Relaxed structures: TaBiV2O10

Hydrostatic pressure was applied to TaBiV2O10. The atoms and the lattice relaxed at each pressure.

TaBiV2O10 (Pm), at 2 GPa, relaxed in PBE (VASP):
{"group": "Pm", "cell": {"a": 3.962, "b": 3.817, "c": 12.774, "beta": 90.21}, "sites": [["Bi", "1a", 0.9756, 0, 0.8501], ["O", "1a", 0.0049, 0, 0.3118], ["O", "1a", 0.0138, 0, 0.67], ["O", "1a", 0.4781, 0, 0.8936], ["O", "1a", 0.4985, 0, 0.1565], ["O", "1a", 0.9876, 0, 0.0184], ["O", "1b", 0.008, 0.5, 0.5013], ["O", "1b", 0.4979, 0.5, 0.6394], ["O", "1b", 0.517, 0.5, 0.3552], ["O", "1b", 0.9827, 0.5, 0.792], ["O", "1b", 0.9881, 0.5, 0.1836], ["Ta", "1b", 0.0523, 0.5, 0.3453], ["V", "1a", 0.9044, 0, 0.1494], ["V", "1b", 0.0909, 0.5, 0.6334]]}

TaBiV2O10 (Pm), at 4 GPa, relaxed in PBE (VASP):
{"group": "Pm", "cell": {"a": 3.932, "b": 3.799, "c": 12.735, "beta": 90.22}, "sites": [["Bi", "1a", 0.9741, 0, 0.85], ["O", "1a", 0.0043, 0, 0.3114], ["O", "1a", 0.0153, 0, 0.6699], ["O", "1a", 0.4769, 0, 0.8943], ["O", "1a", 0.4944, 0, 0.1565], ["O", "1a", 0.9864, 0, 0.0179], ["O", "1b", 0.0095, 0.5, 0.5014], ["O", "1b", 0.5032, 0.5, 0.6397], ["O", "1b", 0.5185, 0.5, 0.3561], ["O", "1b", 0.9847, 0.5, 0.792], ["O", "1b", 0.9875, 0.5, 0.183], ["Ta", "1b", 0.0488, 0.5, 0.3454], ["V", "1a", 0.9037, 0, 0.149], ["V", "1b", 0.0927, 0.5, 0.6335]]}

TaBiV2O10 (Pm), at 6 GPa, relaxed in PBE (VASP):
{"group": "Pm", "cell": {"a": 3.905, "b": 3.783, "c": 12.696, "beta": 90.25}, "sites": [["Bi", "1a", 0.972, 0, 0.8498], ["O", "1a", 0.0037, 0, 0.311], ["O", "1a", 0.0168, 0, 0.6699], ["O", "1a", 0.4751, 0, 0.895], ["O", "1a", 0.4907, 0, 0.1565], ["O", "1a", 0.9851, 0, 0.0174], ["O", "1b", 0.0111, 0.5, 0.5014], ["O", "1b", 0.5082, 0.5, 0.64], ["O", "1b", 0.5196, 0.5, 0.357], ["O", "1b", 0.9869, 0.5, 0.1824], ["O", "1b", 0.9872, 0.5, 0.7921], ["Ta", "1b", 0.0457, 0.5, 0.3453], ["V", "1a", 0.9031, 0, 0.1486], ["V", "1b", 0.0947, 0.5, 0.6336]]}
